Relaxed structures: Mg4CdZnAs4

Biaxial strain was applied to Mg4CdZnAs4 in the (100) plane. Positive strain is tensile. Indices refer to the conventional cell of the ordered crystal (P1). On the hexagonal axes of the simpler crystal in which Zn and Cd aren't told apart, (100) is of the type {11-20}. The atoms and the rest of the lattice relaxed, so that the only stress is the imposed one.

Mg4CdZnAs4 (Pm), -0.5% biaxial strain in the (100) plane, relaxed in PBEsol (VASP):
10
Lattice="-0.0001 -0.0001 4.212 -6.6937 0.0008 0.0001 0.0581 -7.258 0.0001" pbc="T T T"
As -5.107 -6.04 0
Zn -2.487 -6.022 0
Mg -6.647 -3.673 0
Mg -4.232 -1.207 0
As -1.506 -1.049 0
Mg -6.58 -7.256 2.106
As -1.506 -4.958 2.106
Mg -4.19 -4.846 2.106
As -5.206 -2.437 2.106
Cd -2.382 -2.428 2.106

Mg4CdZnAs4 (Pm), -1% biaxial strain in the (100) plane, relaxed in PBEsol (VASP):
10
Lattice="-0.0001 -0.0001 4.2287 -6.66 0.0008 0.0001 0.0578 -7.2215 0.0001" pbc="T T T"
As -5.084 -6.006 0
Zn -2.474 -5.987 0
Mg -6.621 -3.649 0
Mg -4.212 -1.207 0
As -1.492 -1.048 0
As -1.493 -4.937 2.115
Mg -4.171 -4.828 2.115
As -5.182 -2.423 2.114
Cd -2.37 -2.41 2.114
Mg -6.602 0.001 2.114

Mg4CdZnAs4 (Pm), -1.5% biaxial strain in the (100) plane, relaxed in PBEsol (VASP):
{"group": "Pm", "cell": {"a": 6.626, "b": 4.246, "c": 7.185, "beta": 90.46}, "sites": [["As", "1a", 0.2294, 0, 0.6842], ["As", "1a", 0.7812, 0, 0.3354], ["As", "1b", 0.2243, 0.5, 0.1456], ["As", "1b", 0.7708, 0.5, 0.8313], ["Cd", "1a", 0.3587, 0, 0.3328], ["Mg", "1a", 0.6324, 0, 0.6695], ["Mg", "1a", 0.9908, 0, 0], ["Mg", "1b", 0.6342, 0.5, 0.1681], ["Mg", "1b", 0.9996, 0.5, 0.5048], ["Zn", "1b", 0.3785, 0.5, 0.8283]]}

Mg4CdZnAs4 (Pm), -1.5% biaxial strain in the (100) plane, other dimensions held, relaxed in PBEsol (VASP):
10
Lattice="-0.0003 -0.0002 4.1958 -6.6264 0.0008 0.0005 0.0575 -7.185 0.0003" pbc="T T T"
As -5.064 -5.976 0.001
Zn -2.463 -5.957 0.001
Mg -6.593 -3.626 0.001
Mg -4.188 -1.199 0
As -1.476 -1.043 0
As -1.479 -4.913 2.099
Mg -4.149 -4.802 2.099
As -5.162 -2.412 2.098
Cd -2.363 -2.401 2.098
Mg -6.564 0.001 2.098
